Relaxed structures: TaNbN2

In TaNbN2, every Nb atom was replaced by Ti or Zr. Each began in the structure of TaNbN2, and the atoms and the lattice relaxed within its symmetry.

TaNbN2 (P-62m), relaxed in LDA (VASP):
{"group": "P-62m", "cell": {"a": 5.052, "c": 5.702}, "sites": [["N", "6i", 0, 0.3333, 0.2504], ["Nb", "1b", 0, 0, 0.5], ["Nb", "2c", "1/3", "2/3", 0], ["Ta", "1a", 0, 0, 0], ["Ta", "2d", "1/3", "2/3", 0.5]]}

TaNbN2 (P-62m), relaxed in rMS-RPBEl (VASP):
{"group": "P-62m", "cell": {"a": 5.101, "c": 5.767}, "sites": [["N", "6i", 0, 0.3333, 0.2505], ["Nb", "1b", 0, 0, 0.5], ["Nb", "2c", "1/3", "2/3", 0], ["Ta", "1a", 0, 0, 0], ["Ta", "2d", "1/3", "2/3", 0.5]]}

TaTiN2 (P-62m), relaxed in PBEsol (our DFT code):
{"group": "P-62m", "cell": {"a": 5.018, "c": 5.539}, "sites": [["N", "6i", 0, 0.3329, 0.2488], ["Ta", "1a", 0, 0, 0], ["Ta", "2d", "1/3", "2/3", 0.5], ["Ti", "1b", 0, 0, 0.5], ["Ti", "2c", "1/3", "2/3", 0]]}

TaTiN2 (P-62m), relaxed in LDA (VASP):
{"group": "P-62m", "cell": {"a": 4.992, "c": 5.51}, "sites": [["N", "6i", 0, 0.333, 0.2485], ["Ta", "1a", 0, 0, 0], ["Ta", "2d", "1/3", "2/3", 0.5], ["Ti", "1b", 0, 0, 0.5], ["Ti", "2c", "1/3", "2/3", 0]]}

TaTiN2 (P-62m), relaxed in rMS-RPBEl (VASP):
{"group": "P-62m", "cell": {"a": 5.059, "c": 5.587}, "sites": [["N", "6i", 0, 0.3329, 0.2491], ["Ta", "1a", 0, 0, 0], ["Ta", "2d", "1/3", "2/3", 0.5], ["Ti", "1b", 0, 0, 0.5], ["Ti", "2c", "1/3", "2/3", 0]]}

TaZrN2 (P-62m), relaxed in PBEsol (our DFT code):
{"group": "P-62m", "cell": {"a": 5.206, "c": 5.77}, "sites": [["N", "6i", 0, 0.3344, 0.2547], ["Ta", "1a", 0, 0, 0], ["Ta", "2d", "1/3", "2/3", 0.5], ["Zr", "1b", 0, 0, 0.5], ["Zr", "2c", "1/3", "2/3", 0]]}

TaZrN2 (P-62m), relaxed in LDA (VASP):
{"group": "P-62m", "cell": {"a": 5.182, "c": 5.743}, "sites": [["N", "6i", 0, 0.3343, 0.2546], ["Ta", "1a", 0, 0, 0], ["Ta", "2d", "1/3", "2/3", 0.5], ["Zr", "1b", 0, 0, 0.5], ["Zr", "2c", "1/3", "2/3", 0]]}

TaZrN2 (P-62m), relaxed in rMS-RPBEl (VASP):
{"group": "P-62m", "cell": {"a": 5.243, "c": 5.814}, "sites": [["N", "6i", 0, 0.3346, 0.2549], ["Ta", "1a", 0, 0, 0], ["Ta", "2d", "1/3", "2/3", 0.5], ["Zr", "1b", 0, 0, 0.5], ["Zr", "2c", "1/3", "2/3", 0]]}

TaZrN2 (P-62m), held on the lattice of TaNbN2, relaxed in r2SCAN (our DFT code):
{"group": "P-62m", "cell": {"a": 5.1, "c": 5.762}, "sites": [["N", "6i", 0, 0.3343, 0.2546], ["Ta", "1a", 0, 0, 0], ["Ta", "2d", "1/3", "2/3", 0.5], ["Zr", "1b", 0, 0, 0.5], ["Zr", "2c", "1/3", "2/3", 0]]}

TaZrN2 (P-62m), held on the lattice of TaNbN2, relaxed in PBEsol (our DFT code):
{"group": "P-62m", "cell": {"a": 5.073, "c": 5.73}, "sites": [["N", "6i", 0, 0.3341, 0.2544], ["Ta", "1a", 0, 0, 0], ["Ta", "2d", "1/3", "2/3", 0.5], ["Zr", "1b", 0, 0, 0.5], ["Zr", "2c", "1/3", "2/3", 0]]}

TaZrN2 (P-62m), held on the lattice of TaNbN2, relaxed in LDA (VASP):
{"group": "P-62m", "cell": {"a": 5.052, "c": 5.702}, "sites": [["N", "6i", 0, 0.3341, 0.2543], ["Ta", "1a", 0, 0, 0], ["Ta", "2d", "1/3", "2/3", 0.5], ["Zr", "1b", 0, 0, 0.5], ["Zr", "2c", "1/3", "2/3", 0]]}

TaZrN2 (P-62m), held on the lattice of TaNbN2, relaxed in rMS-RPBEl (VASP):
{"group": "P-62m", "cell": {"a": 5.101, "c": 5.767}, "sites": [["N", "6i", 0, 0.3343, 0.2545], ["Ta", "1a", 0, 0, 0], ["Ta", "2d", "1/3", "2/3", 0.5], ["Zr", "1b", 0, 0, 0.5], ["Zr", "2c", "1/3", "2/3", 0]]}
